Relaxed structures from a DFT study of interstitial B in Si3N4 (P31c)

They can include metastable forms and reference structures, such as a clean host or a free molecule. Learned potentials proposed many of the starting structures, and made any amorphous part.

A periodic cell (BN96Si72, charge -1), relaxed in r2SCAN:
169
Lattice="0 13.4278 0 11.6288 6.7139 0 -3.8763 6.7139 -11.2395" pbc="T T T"
Si 6.394 16.853 -11.206
N 1.222 11.397 -11.071
N 1.173 15.554 -11.056
N -2.632 8.839 -11.022
N -2.426 13.387 -11.049
N 5.296 13.436 -11.016
N -2.661 18.01 -11.019
N 1.354 20.062 -11.007
N 5.083 22.364 -11.03
N 5.139 18.027 -10.91
N 2.752 9.736 -9.679
N -1.696 11.113 -9.703
N 2.851 13.131 -9.71
N 6.616 15.953 -9.725
N -1.162 16.052 -9.708
N 2.066 17.773 -9.733
N -1.07 19.833 -9.714
N 6.873 19.778 -9.693
N 6.065 24.571 -9.727
Si 1.31 12.327 -9.61
Si -1.625 12.85 -9.606
Si 6.12 12.868 -9.598
N -0.006 13.44 -9.614
N 7.756 13.41 -9.585
Si 0.311 15.133 -9.615
Si 8.102 15.097 -9.608
Si -2.574 18.998 -9.593
N 3.392 20.683 -9.574
Si 4.125 22.131 -9.601
Si 2.192 19.517 -9.492
Si 5.421 18.883 -9.342
N 0 8.95 -8.75
N 3.903 15.66 -8.734
N 7.768 22.399 -8.747
B 3.979 19.76 -8.574
Si 1.553 9.672 -8.45
Si 2.52 16.692 -8.466
Si -0.278 7.257 -8.417
Si -1.353 9.987 -8.425
Si 3.653 13.978 -8.421
Si 5.535 16.162 -8.381
Si -2.287 16.32 -8.42
Si 7.577 20.708 -8.441
Si 6.43 23.455 -8.44
N -2.626 8.816 -8.207
N 1.14 11.335 -8.211
N 5.299 13.438 -8.198
N -2.415 13.479 -8.211
N 1.259 15.51 -8.23
N -2.656 18 -8.195
N 5.127 22.352 -8.218
N 1.268 20.049 -8.116
N 5.508 17.791 -8.013
N 3.892 20.163 -6.963
N -1.07 7.026 -6.872
N 2.169 9.03 -6.931
N -1.179 10.805 -6.886
N 6.608 10.822 -6.889
N 2.851 13.726 -6.888
N -1.682 15.754 -6.88
N 2.735 17.46 -6.911
Si 4.223 18.366 -6.948
N 6.749 20.482 -6.913
Si 2.174 7.289 -6.82
Si 0.281 11.74 -6.776
Si 8.092 11.711 -6.762
N -0.003 13.44 -6.765
N 7.763 13.394 -6.761
Si -1.622 14.022 -6.774
Si 1.322 14.548 -6.789
Si 9.042 14.553 -6.766
N 6.106 15.62 -6.829
Si 5.225 21.308 -6.843
Si 6.13 13.924 -6.743
N 3.867 11.18 -5.938
N 0.011 17.905 -5.92
N 7.739 17.907 -5.92
Si -0.229 6.166 -5.62
Si 2.512 10.147 -5.638
Si 5.449 10.546 -5.621
Si 3.647 12.863 -5.609
Si -1.338 16.875 -5.598
Si 6.375 16.866 -5.642
Si 1.592 17.242 -5.633
Si 9.301 17.249 -5.612
Si 7.523 19.596 -5.629
N 1.414 6.717 -5.393
N 5.086 8.853 -5.425
N 1.239 11.315 -5.407
N 9.005 11.306 -5.364
N 5.292 13.354 -5.369
N 1.199 15.561 -5.403
N 8.944 15.565 -5.383
N 5.087 18.028 -5.435
N 9.171 20.12 -5.401
N -1.159 2.625 -4.068
N -1.032 6.403 -4.075
N 3.869 6.721 -4.051
N 2.707 9.331 -4.103
N 6.062 11.11 -4.077
N 2.847 13.118 -4.081
N 6.582 16.063 -4.074
N 2.189 17.829 -4.096
N 9.931 17.828 -4.088
N 6.711 19.844 -4.1
Si 2.239 6.137 -3.993
Si 4.19 8.421 -4.006
Si 1.314 12.306 -3.979
N -0.005 13.426 -3.97
Si 0.31 15.129 -3.975
Si 8.046 15.135 -3.957
Si 5.176 19.008 -4.025
Si 9.991 19.562 -3.975
Si 9.065 12.306 -3.935
Si 6.119 12.84 -3.934
N 7.747 13.428 -3.94
N -0.013 8.954 -3.129
N 7.759 8.964 -3.128
N 3.867 15.659 -3.111
Si -0.234 7.267 -2.801
Si 7.525 7.275 -2.825
Si 1.562 9.603 -2.823
Si 9.324 9.623 -2.79
Si 6.41 9.994 -2.799
Si 3.658 13.971 -2.798
Si 5.439 16.316 -2.796
Si 2.521 16.703 -2.816
Si 10.264 16.699 -2.814
N 1.412 6.733 -2.606
N 5.119 8.838 -2.618
N 1.21 11.292 -2.598
N 5.305 13.462 -2.558
N 1.24 15.547 -2.595
N 8.991 15.536 -2.575
N 5.067 18.013 -2.617
N 9.169 20.173 -2.594
N 8.96 11.306 -2.533
N 2.705 4.104 -1.288
N 6.72 7.054 -1.29
N 2.158 9.023 -1.288
N 9.93 9.034 -1.266
N 6.596 10.804 -1.259
N 2.823 13.716 -1.29
N 10.601 13.744 -1.255
N 10.472 17.551 -1.306
Si 4.164 5.041 -1.21
N 3.863 6.734 -1.232
Si 2.239 7.296 -1.192
Si 9.994 7.304 -1.168
Si 5.179 7.845 -1.198
Si 0.315 11.737 -1.177
N -0.005 13.437 -1.164
Si 1.316 14.552 -1.175
N 6.05 15.759 -1.241
Si 8.075 11.73 -1.067
N 7.749 13.433 -1.085
Si 6.1 14.005 -1.083
Si 9.059 14.565 -1.12
N 3.821 11.172 -0.369
N 7.763 17.976 -0.412
N -0.001 4.448 -0.321
Si 1.575 3.817 -0.001
Si 7.529 6.208 -0.014
Si 2.496 10.141 -0.009
Si 5.394 10.536 -0.027
Si 3.619 12.854 -0.007
Si 11.435 12.855 -0.01
Si 6.39 16.985 -0.047
Si 9.324 17.316 -0.041

A periodic cell (BN96Si72, charge -3), relaxed in r2SCAN:
169
Lattice="0 13.4278 0 11.6288 6.7139 0 -3.8763 6.7139 -11.2395" pbc="T T T"
N 1.609 19.949 -11.081
Si -0.149 20.171 -11.083
N -2.743 8.865 -11.039
N 1.106 11.219 -10.965
N -2.452 13.459 -11.031
N 5.299 13.505 -10.99
N 1.195 15.617 -11.032
N -2.66 18.018 -11.007
N 5.133 18.027 -11.022
N 5.125 22.276 -11.027
Si 1.529 22.915 -10.97
N 0.146 8.556 -10.616
N 2.72 9.309 -9.668
N -1.856 11.187 -9.707
N 2.847 13.108 -9.745
N -1.152 16.066 -9.711
N 6.578 16.063 -9.712
N 2.235 17.798 -9.697
N 6.754 19.822 -9.705
N 6.041 24.551 -9.732
Si 1.335 12.264 -9.597
Si -1.639 12.883 -9.61
Si 6.118 12.85 -9.621
N 0.009 13.424 -9.593
N 7.753 13.424 -9.592
Si 0.316 15.14 -9.617
Si 8.041 15.129 -9.586
Si -2.548 19.013 -9.605
Si 5.217 19.02 -9.598
Si 2.306 19.521 -9.574
N -1.028 19.777 -9.623
N 3.924 20.144 -9.583
Si 4.184 21.87 -9.642
B -0.005 8.942 -9.106
N 3.881 15.648 -8.737
N 7.747 22.389 -8.744
Si -1.427 10.015 -8.474
Si 3.65 13.953 -8.465
Si 6.387 23.431 -8.466
Si -0.21 7.217 -8.354
Si 1.622 9.628 -8.355
Si -2.303 16.326 -8.448
Si 5.444 16.313 -8.43
Si 2.533 16.68 -8.436
Si 7.536 20.706 -8.433
N -2.759 8.88 -8.159
N 5.297 13.441 -8.218
N -2.446 13.484 -8.21
N 1.246 15.535 -8.216
N -2.678 18.005 -8.207
N 5.096 18.002 -8.209
N 1.454 20.045 -8.164
N 5.115 22.264 -8.226
N 1.331 11.363 -8.127
N -1.16 10.814 -6.902
N 6.587 10.806 -6.91
N 2.858 13.74 -6.906
N 6.044 15.741 -6.884
N -1.691 15.754 -6.901
N 2.738 17.494 -6.89
N 6.727 20.452 -6.9
N -1.048 7.013 -6.829
Si 2.255 7.271 -6.782
N 2.207 9.009 -6.827
Si 0.324 11.728 -6.787
Si 8.06 11.726 -6.794
N -0.003 13.434 -6.77
N 7.742 13.424 -6.779
Si -1.628 14.02 -6.785
Si 6.114 14.003 -6.803
Si 1.321 14.545 -6.799
Si 9.05 14.563 -6.789
Si 4.2 18.432 -6.785
N 3.89 20.132 -6.772
Si 5.19 21.27 -6.807
N 3.873 11.189 -5.919
N 0.007 17.906 -5.921
N 7.749 17.905 -5.925
Si -0.219 6.163 -5.587
Si 2.523 10.156 -5.586
Si 5.448 10.53 -5.634
Si 3.651 12.88 -5.629
Si -1.352 16.877 -5.63
Si 6.403 16.861 -5.604
Si 1.582 17.249 -5.623
Si 9.33 17.256 -5.624
Si 7.529 19.594 -5.618
N 1.428 6.687 -5.384
N 5.085 8.845 -5.41
N 1.236 11.31 -5.379
N 8.999 11.321 -5.403
N 5.298 13.398 -5.418
N 1.21 15.563 -5.411
N 8.953 15.571 -5.394
N 5.128 18.027 -5.392
N 9.172 20.125 -5.403
N -1.165 2.617 -4.107
N -1.013 6.398 -4.054
N 2.733 9.347 -4.059
N 6.086 11.1 -4.113
N 2.843 13.136 -4.102
N 6.595 16.048 -4.065
N 2.194 17.83 -4.093
N 9.941 17.833 -4.089
N 6.727 19.835 -4.083
Si 2.256 6.136 -3.965
N 3.886 6.716 -3.969
Si 4.199 8.419 -3.974
Si 1.316 12.313 -3.968
Si 9.075 12.307 -3.973
Si 6.127 12.832 -4.007
N -0.002 13.435 -3.978
N 7.756 13.428 -3.989
Si 0.31 15.135 -3.99
Si 8.072 15.133 -3.97
Si 5.198 19.013 -3.959
Si 9.996 19.567 -3.972
N 0.021 8.963 -3.134
N 7.755 8.951 -3.145
N 3.877 15.667 -3.142
Si -0.201 7.283 -2.799
Si 7.528 7.267 -2.797
Si 1.588 9.626 -2.785
Si 9.325 9.594 -2.823
Si 6.411 9.991 -2.81
Si 3.658 13.972 -2.811
Si 5.453 16.312 -2.769
Si 2.529 16.702 -2.813
Si 10.293 16.712 -2.803
N 1.446 6.76 -2.586
N 5.132 8.836 -2.601
N 1.215 11.31 -2.586
N 8.972 11.28 -2.603
N 5.296 13.401 -2.633
N 9.025 15.533 -2.605
N 1.223 15.569 -2.609
N 5.069 18.003 -2.577
N 9.182 20.19 -2.598
N 2.683 4.129 -1.303
N 6.73 7.061 -1.273
N 9.946 9.039 -1.294
N 2.216 9.07 -1.265
N 6.607 10.809 -1.289
N 2.815 13.762 -1.317
N 10.626 13.753 -1.275
N 6.003 15.636 -1.277
N 10.498 17.501 -1.28
N 3.894 6.734 -1.156
Si 2.269 7.341 -1.16
Si 9.994 7.303 -1.153
Si 5.21 7.87 -1.151
Si 0.311 11.724 -1.153
Si 8.084 11.71 -1.173
N -0.008 13.432 -1.176
N 7.819 13.41 -1.218
Si 6.181 13.917 -1.231
Si 1.296 14.567 -1.186
Si 9.095 14.569 -1.163
Si 4.179 5.021 -1.145
N 7.812 17.982 -0.502
N -0.013 4.495 -0.361
N 3.87 11.324 -0.292
Si 9.226 17.285 -0.057
Si 1.552 3.833 -0.012
Si 7.561 6.102 -0.048
Si 10.288 10.159 -0.012
Si 2.59 10.258 -0.003
Si 5.394 10.648 -0.01
Si 11.427 12.891 -0.008

A periodic cell (BN96Si72, charge -2, atomic moments summing to 0.7 μB), relaxed in r2SCAN:
169
Lattice="0 13.4278 0 11.6288 6.7139 0 -3.8763 6.7139 -11.2395" pbc="T T T"
N -2.721 8.853 -11.03
N 1.195 11.36 -11.02
N -2.469 13.443 -11.032
N 5.292 13.477 -11
N 1.2 15.57 -11.022
N -2.655 18.004 -11.027
N 5.122 18.027 -11.027
N 1.461 20.037 -11.048
N 5.127 22.264 -11.026
Si 1.745 23.118 -11.017
N 0.23 8.975 -10.588
N -1.831 11.172 -9.702
N 2.852 13.14 -9.733
N -1.162 16.053 -9.705
N 6.572 16.055 -9.716
N 2.2 17.809 -9.711
N -1.022 19.717 -9.706
N 6.733 19.825 -9.709
N 6.048 24.543 -9.728
N 2.785 9.378 -9.645
Si 1.339 12.315 -9.591
Si 6.108 12.844 -9.619
Si -1.651 12.873 -9.608
N -0.009 13.431 -9.586
N 7.748 13.419 -9.594
Si 0.309 15.128 -9.6
Si 8.037 15.127 -9.592
Si -2.577 18.994 -9.608
Si 5.194 19.024 -9.605
Si 2.264 19.544 -9.588
N 3.886 20.148 -9.604
Si 4.203 21.87 -9.629
B 0.05 8.984 -9.127
N 3.873 15.664 -8.74
N 7.746 22.382 -8.744
Si -0.222 7.213 -8.454
Si -1.429 10.004 -8.462
Si 3.655 13.97 -8.455
Si 6.389 23.425 -8.458
Si -2.313 16.314 -8.432
Si 5.44 16.318 -8.434
Si 2.524 16.691 -8.431
Si 7.524 20.698 -8.432
Si 1.661 9.649 -8.336
N -2.753 8.873 -8.17
N 5.297 13.447 -8.216
N -2.457 13.476 -8.21
N 1.237 15.543 -8.21
N -2.685 17.997 -8.21
N 5.08 18.007 -8.217
N 1.434 20.068 -8.177
N 5.131 22.248 -8.218
N 1.323 11.378 -8.144
N -1.038 7.025 -6.899
N -1.16 10.805 -6.902
N 6.581 10.805 -6.907
N 2.856 13.75 -6.901
N -1.693 15.747 -6.896
N 6.043 15.743 -6.892
N 2.723 17.507 -6.894
N 6.722 20.445 -6.897
Si 2.247 7.277 -6.787
N 2.235 9.014 -6.82
Si 0.321 11.729 -6.792
Si 8.053 11.722 -6.793
N -0.007 13.433 -6.771
N 7.742 13.422 -6.78
Si -1.634 14.012 -6.784
Si 6.114 14.006 -6.798
Si 1.316 14.547 -6.791
Si 9.052 14.558 -6.799
Si 4.191 18.435 -6.79
N 3.881 20.133 -6.781
Si 5.188 21.264 -6.796
N 3.873 11.194 -5.914
N -0.002 17.906 -5.937
N 7.749 17.901 -5.93
Si -0.228 6.169 -5.627
Si 2.528 10.159 -5.578
Si 5.445 10.53 -5.629
Si 3.65 12.886 -5.626
Si -1.353 16.873 -5.625
Si 6.398 16.864 -5.615
Si 9.327 17.249 -5.623
Si 1.57 17.25 -5.623
Si 7.527 19.588 -5.619
N 1.418 6.686 -5.397
N 5.082 8.845 -5.402
N 1.234 11.308 -5.385
N 8.992 11.313 -5.408
N 5.295 13.405 -5.41
N 1.204 15.564 -5.404
N 8.955 15.561 -5.4
N 5.122 18.027 -5.403
N 9.169 20.12 -5.402
N -1.158 2.622 -4.095
N -1.032 6.405 -4.092
N 2.725 9.344 -4.054
N 6.077 11.101 -4.104
N 2.836 13.134 -4.099
N 6.587 16.046 -4.08
N 2.184 17.824 -4.092
N 9.933 17.827 -4.089
N 6.721 19.833 -4.088
Si 2.241 6.131 -3.976
N 3.873 6.713 -3.977
Si 4.189 8.414 -3.973
Si 1.31 12.309 -3.973
Si 9.065 12.305 -3.983
Si 6.118 12.834 -3.997
N -0.006 13.431 -3.974
N 7.745 13.424 -3.982
Si 0.314 15.13 -3.976
Si 8.062 15.128 -3.978
Si 5.19 19.014 -3.974
Si 9.992 19.561 -3.973
N 7.753 8.946 -3.142
N -0.003 8.954 -3.137
N 3.875 15.662 -3.116
Si -0.229 7.269 -2.815
Si 7.527 7.258 -2.801
Si 1.561 9.613 -2.801
Si 9.323 9.596 -2.819
Si 6.407 9.981 -2.819
Si 3.647 13.971 -2.81
Si 5.454 16.319 -2.784
Si 2.528 16.704 -2.804
Si 10.271 16.702 -2.804
N 1.417 6.744 -2.599
N 5.123 8.834 -2.596
N 1.205 11.299 -2.591
N 8.958 11.284 -2.605
N 5.279 13.396 -2.615
N 1.247 15.538 -2.592
N 9.003 15.525 -2.605
N 5.058 18.005 -2.595
N 9.178 20.18 -2.596
N 2.684 4.141 -1.3
N 6.723 7.044 -1.279
N 2.175 9.037 -1.277
N 9.94 9.033 -1.291
N 6.598 10.797 -1.286
N 2.825 13.691 -1.299
N 10.595 13.727 -1.29
N 6.047 15.668 -1.296
N 10.476 17.499 -1.282
Si 4.172 5.045 -1.169
N 3.867 6.744 -1.177
Si 2.237 7.309 -1.175
Si 9.99 7.296 -1.154
Si 5.202 7.844 -1.166
Si 0.29 11.715 -1.168
Si 8.072 11.716 -1.175
N -0.007 13.423 -1.167
N 7.762 13.41 -1.189
Si 6.125 13.948 -1.206
Si 1.314 14.541 -1.161
Si 9.066 14.557 -1.165
N 7.775 17.945 -0.446
N -0.013 4.482 -0.347
N 3.873 11.182 -0.335
Si 1.561 3.824 -0.007
Si 7.543 6.093 -0.039
Si 2.52 10.16 -0.002
Si 10.28 10.155 -0.012
Si 5.444 10.544 -0.006
Si 3.655 12.879 -0.004
Si 11.406 12.879 -0.012
Si 9.223 17.273 -0.045

A periodic cell (BN96Si72, atomic moments summing to 0.5 μB), relaxed in r2SCAN:
169
Lattice="0 13.4278 0 11.6288 6.7139 0 -3.8763 6.7139 -11.2395" pbc="T T T"
Si -2.335 10.534 -11.226
Si -1.378 16.869 -11.223
Si -0.229 19.605 -11.232
Si 2.521 23.576 -11.236
Si 5.448 23.967 -11.235
B 6.524 16.971 -11.121
N -2.627 8.841 -11.007
N 1.246 11.318 -11.019
N -2.464 13.372 -11.031
N 5.311 13.376 -11.03
N 1.182 15.583 -11.041
N 5.169 17.905 -11.005
N -2.655 18.031 -11.009
N 1.421 20.117 -11.021
N 5.091 22.277 -11.021
N 6.621 16.151 -9.752
N 2.718 9.323 -9.706
N -1.687 11.113 -9.701
N 2.852 13.142 -9.703
N -1.171 16.045 -9.695
N 2.203 17.817 -9.72
N -1.035 19.845 -9.702
N 6.713 19.828 -9.715
N 6.061 24.54 -9.701
Si 1.318 12.313 -9.595
Si -1.632 12.842 -9.598
Si 6.125 12.844 -9.587
N -0.001 13.433 -9.597
N 7.742 13.449 -9.592
Si 0.309 15.137 -9.602
Si 8.051 15.165 -9.614
Si -2.57 19.035 -9.592
Si 5.204 18.989 -9.582
Si 2.25 19.56 -9.601
N 3.888 20.119 -9.607
Si 4.195 21.831 -9.603
N 0.001 8.958 -8.738
N 7.749 22.379 -8.739
N 3.886 15.681 -8.627
Si -0.223 7.272 -8.43
Si 1.573 9.608 -8.429
Si -1.356 9.988 -8.426
Si 3.654 13.983 -8.406
Si -2.311 16.324 -8.418
Si 5.49 16.338 -8.429
Si 2.518 16.711 -8.405
Si 7.525 20.689 -8.436
Si 6.398 23.411 -8.43
N -2.636 8.833 -8.213
N 1.214 11.299 -8.21
N -2.457 13.454 -8.215
N 5.299 13.457 -8.211
N 1.244 15.545 -8.212
N -2.677 18.013 -8.211
N 5.084 18.01 -8.189
N 1.423 20.164 -8.218
N 5.12 22.25 -8.214
N -1.029 7.027 -6.898
N 2.185 9.031 -6.895
N -1.158 10.813 -6.892
N 6.588 10.811 -6.902
N 2.83 13.725 -6.89
N -1.699 15.749 -6.88
N 6.107 15.752 -6.901
N 2.696 17.55 -6.886
N 6.724 20.449 -6.897
Si 2.243 7.297 -6.79
Si 0.314 11.731 -6.786
Si 8.061 11.73 -6.787
N -0.008 13.432 -6.784
N 7.754 13.431 -6.781
Si -1.637 14.013 -6.787
Si 6.129 14.018 -6.789
Si 1.306 14.555 -6.782
Si 9.067 14.56 -6.79
Si 4.182 18.448 -6.773
N 3.873 20.148 -6.784
Si 5.192 21.264 -6.788
N 3.869 11.194 -5.934
N -0.014 17.91 -5.916
N 7.756 17.918 -5.926
Si -0.223 6.175 -5.622
Si 2.52 10.158 -5.618
Si 5.441 10.543 -5.631
Si 3.65 12.881 -5.617
Si -1.362 16.87 -5.592
Si 6.411 16.878 -5.615
Si 1.558 17.262 -5.61
Si 9.326 17.261 -5.614
Si 7.533 19.602 -5.617
N 1.423 6.696 -5.404
N 5.082 8.854 -5.406
N 1.242 11.318 -5.397
N 8.99 11.321 -5.4
N 5.292 13.42 -5.411
N 1.195 15.572 -5.397
N 8.961 15.573 -5.398
N 5.125 18.034 -5.396
N 9.174 20.134 -5.394
N -1.032 6.431 -4.098
N 2.713 9.338 -4.083
N 6.057 11.128 -4.11
N 2.849 13.126 -4.083
N 6.593 16.059 -4.082
N 2.181 17.834 -4.082
N 9.929 17.845 -4.075
N 6.731 19.85 -4.081
N -1.164 2.632 -4.042
Si 2.245 6.14 -3.978
N 3.877 6.718 -3.973
Si 4.187 8.42 -3.982
Si 1.317 12.31 -3.973
Si 9.068 12.331 -3.993
Si 6.117 12.862 -3.987
N 0.003 13.436 -3.971
N 7.746 13.443 -3.978
Si 0.312 15.137 -3.965
Si 8.065 15.141 -3.973
Si 5.196 19.024 -3.967
Si 10 19.582 -3.968
N -0.006 8.959 -3.115
N 7.746 8.987 -3.07
N 3.868 15.678 -3.116
Si -0.226 7.268 -2.81
Si 7.531 7.286 -2.804
Si 1.568 9.607 -2.804
Si 6.369 10.028 -2.814
Si 3.658 13.988 -2.81
Si 5.445 16.32 -2.804
Si 2.518 16.715 -2.799
Si 10.272 16.708 -2.806
Si 9.331 9.647 -2.744
N 1.419 6.745 -2.598
N 5.118 8.836 -2.596
N 1.207 11.296 -2.587
N 8.976 11.33 -2.609
N 5.303 13.474 -2.606
N 8.999 15.542 -2.585
N 1.241 15.552 -2.581
N 5.077 18.009 -2.583
N 9.195 20.222 -2.577
N 2.692 4.111 -1.269
N 6.706 6.993 -1.289
N 2.171 9.028 -1.265
N 6.456 10.983 -1.345
N 2.858 13.74 -1.279
N 10.602 13.72 -1.277
N 6.067 15.734 -1.274
N 10.464 17.532 -1.276
Si 4.176 5.014 -1.16
N 3.866 6.718 -1.164
Si 2.233 7.29 -1.165
Si 5.18 7.838 -1.173
Si 0.312 11.73 -1.165
Si 8.076 11.696 -1.19
N 0.023 13.438 -1.164
Si 6.134 13.992 -1.169
Si 9.075 14.544 -1.163
Si 1.338 14.563 -1.156
Si 10.041 7.304 -1.14
N 9.919 9.093 -1.121
N 7.772 13.411 -1.145
N -0.063 4.424 -0.257
N 3.836 11.201 -0.288
N 7.749 17.899 -0.304
Si 8.25 9.348 -0.118
Si 7.525 6.157 0.001
Si 5.408 10.568 -0.018
Si 11.398 12.838 -0.005

A periodic cell (BN96Si72, charge +2, atomic moments summing to 0.5 μB), relaxed in r2SCAN:
169
Lattice="0 13.4278 0 11.6288 6.7139 0 -3.8763 6.7139 -11.2395" pbc="T T T"
Si -2.196 10.477 -11.176
Si 1.569 17.251 -11.234
Si -0.215 19.582 -11.237
N -2.45 13.324 -11.062
Si 6.337 16.841 -11.132
N -2.609 8.81 -10.953
N 1.26 11.321 -11.019
N 5.307 13.46 -11.039
N 1.213 15.563 -11.017
N -2.624 18.02 -11.022
N 5.111 18.004 -11.033
N 1.423 20.118 -11.026
N 5.097 22.269 -11.027
N 6.772 19.727 -9.755
N 2.719 9.332 -9.715
N -1.709 11.106 -9.668
N 2.86 13.126 -9.709
N -1.163 16.03 -9.721
N 6.604 16.04 -9.667
N 2.191 17.827 -9.707
N -1.029 19.835 -9.713
N 6.061 24.549 -9.719
Si 1.329 12.309 -9.592
Si -1.624 12.846 -9.6
Si 6.121 12.853 -9.599
N 0.002 13.422 -9.598
N 7.755 13.42 -9.593
Si 0.315 15.126 -9.593
Si -2.554 19.007 -9.596
Si 5.187 19.008 -9.594
Si 2.248 19.561 -9.599
N 3.886 20.136 -9.605
Si 4.19 21.843 -9.604
Si 8.087 15.105 -9.544
N 7.739 22.357 -8.78
N -0.002 8.953 -8.742
N 3.873 15.667 -8.74
Si -2.32 16.302 -8.458
Si 7.536 20.665 -8.459
Si -0.219 7.262 -8.433
Si 1.575 9.605 -8.433
Si -1.343 9.977 -8.385
Si 3.656 13.978 -8.427
Si 5.431 16.311 -8.385
Si 2.52 16.704 -8.425
Si 6.399 23.409 -8.445
N -2.631 8.831 -8.174
N 1.205 11.293 -8.212
N -2.45 13.444 -8.227
N 5.304 13.462 -8.217
N 1.24 15.546 -8.199
N -2.677 17.99 -8.222
N 5.083 18.002 -8.21
N 1.426 20.166 -8.219
N 5.125 22.246 -8.224
N -1.028 7.011 -6.903
N 2.188 9.03 -6.903
N -1.154 10.813 -6.877
N 6.59 10.8 -6.911
N 2.852 13.733 -6.895
N -1.698 15.737 -6.927
N 6.061 15.737 -6.878
N 2.72 17.52 -6.891
N 6.726 20.429 -6.925
Si 2.249 7.298 -6.796
Si 0.32 11.73 -6.782
Si 8.056 11.72 -6.802
N 0.002 13.434 -6.772
N 7.753 13.423 -6.784
Si -1.631 14.006 -6.799
Si 6.124 14.001 -6.781
Si 1.325 14.547 -6.781
Si 9.073 14.541 -6.76
Si 4.188 18.447 -6.784
N 3.877 20.144 -6.791
Si 5.198 21.26 -6.797
N 3.877 11.186 -5.931
N 0.004 17.892 -5.932
N 7.752 17.898 -5.923
Si -1.366 16.876 -5.673
Si -0.215 6.158 -5.634
Si 2.526 10.151 -5.624
Si 5.45 10.531 -5.628
Si 3.656 12.87 -5.625
Si 6.398 16.87 -5.608
Si 1.581 17.259 -5.616
Si 9.323 17.251 -5.609
Si 7.532 19.587 -5.63
N 1.425 6.69 -5.414
N 5.096 8.844 -5.409
N 1.25 11.316 -5.399
N 8.992 11.314 -5.415
N 5.296 13.4 -5.403
N 1.245 15.56 -5.366
N 8.957 15.565 -5.385
N 5.122 18.031 -5.402
N 9.178 20.119 -5.411
N -1.208 16.005 -4.158
N -1.028 6.406 -4.108
N 2.718 9.328 -4.093
N 6.068 11.11 -4.093
N 2.847 13.124 -4.088
N 6.568 16.04 -4.079
N 2.186 17.846 -4.081
N 9.943 17.838 -4.081
N 6.732 19.84 -4.09
Si 2.252 6.157 -3.992
N 3.881 6.72 -3.978
Si 4.196 8.419 -3.986
Si 1.326 12.295 -3.975
Si 9.064 12.325 -4.004
Si 6.125 12.844 -3.986
N 7.747 13.436 -3.978
Si 0.27 15.134 -4.024
Si 8.053 15.136 -3.968
Si 5.195 19.025 -3.984
Si 10.002 19.566 -3.989
N 0.018 13.442 -3.945
N -0.002 8.952 -3.124
N 7.755 8.956 -3.07
N 3.809 15.656 -3.104
Si 9.304 9.65 -2.891
Si -0.221 7.265 -2.842
Si 7.528 7.26 -2.806
Si 1.576 9.595 -2.817
Si 6.385 9.997 -2.805
Si 3.671 13.955 -2.822
Si 5.418 16.309 -2.81
Si 10.277 16.703 -2.813
Si 2.542 16.771 -2.793
N 1.418 6.729 -2.603
N 5.122 8.829 -2.594
N 1.217 11.285 -2.593
N 8.934 11.309 -2.616
N 5.306 13.457 -2.599
N 8.998 15.544 -2.588
N 5.058 17.998 -2.604
N 9.191 20.192 -2.598
N 1.02 15.78 -2.425
B -0.132 3.293 -1.814
N 10.188 9.109 -1.366
N 6.722 7.015 -1.28
N 2.181 9.016 -1.279
N 6.585 10.814 -1.275
N 2.85 13.738 -1.295
N 10.592 13.691 -1.314
N 6.046 15.746 -1.279
N 10.472 17.528 -1.282
N 2.742 4.101 -1.243
Si 4.22 5.032 -1.16
N 3.881 6.719 -1.169
Si 10.042 7.249 -1.19
Si 2.252 7.285 -1.186
Si 5.194 7.844 -1.168
Si 0.328 11.698 -1.167
Si 8.045 11.734 -1.189
N 0.032 13.418 -1.161
N 7.752 13.429 -1.163
Si 6.121 14.013 -1.166
Si 9.069 14.547 -1.174
Si 1.344 14.516 -1.087
N 0.037 4.285 -0.512
N 3.874 11.186 -0.321
N 7.765 17.91 -0.319
Si 11.418 12.846 -0.075
Si 7.534 6.169 -0.005
Si 2.53 10.143 -0.006
Si 6.41 16.872 -0.004
Si 9.329 17.244 -0.006
